Relaxed structures: Au9InSn2

In Au9InSn2, every Au atom was replaced by Cu or Ag. Each began in the structure of Au9InSn2, and the atoms and the lattice relaxed within its symmetry.

Au9InSn2 (P2), unstable to distortion according to a learned potential, relaxed in PBEsol (VASP):
{"group": "P2", "cell": {"a": 5.655, "b": 5.154, "c": 7.564, "beta": 95.18}, "sites": [["Au", "1c", 0.5, 0.8301, 0], ["Au", "2e", 0.16, 0.5009, 0.1701], ["Au", "2e", 0.162, 0.827, 0.6655], ["Au", "2e", 0.3384, 0.3377, 0.8386], ["Au", "2e", 0.3441, 0.0073, 0.328], ["In", "1b", 0, 0.3036, 0.5], ["Sn", "1a", 0, 0.9985, 0], ["Sn", "1d", 0.5, 0.522, 0.5]]}

Ag9InSn2 (P2), relaxed in SCAN (VASP):
{"group": "P2", "cell": {"a": 5.733, "b": 5.101, "c": 7.644, "beta": 97.0}, "sites": [["Ag", "1c", 0.5, 0.8387, 0], ["Ag", "2e", 0.1593, 0.8284, 0.668], ["Ag", "2e", 0.1715, 0.5007, 0.1665], ["Ag", "2e", 0.3378, 0.3393, 0.8408], ["Ag", "2e", 0.3415, 0.0006, 0.3311], ["In", "1b", 0, 0.317, 0.5], ["Sn", "1a", 0, 0.9949, 0], ["Sn", "1d", 0.5, 0.5114, 0.5]]}

Cu9InSn2 (P2), held on the lattice of Au9InSn2, relaxed in PBEsol (VASP):
{"group": "P2", "cell": {"a": 5.654, "b": 5.154, "c": 7.566, "beta": 95.18}, "sites": [["Cu", "1c", 0.5, 0.9314, 0], ["Cu", "2e", 0.1885, 0.7736, 0.7758], ["Cu", "2e", 0.2, 0.6108, 0.0959], ["Cu", "2e", 0.4087, 0.3592, 0.8422], ["Cu", "2e", 0.4312, 0.9607, 0.328], ["In", "1b", 0, 0.0571, 0.5], ["Sn", "1a", 0, 0.1225, 0], ["Sn", "1d", 0.5, 0.4803, 0.5]]}
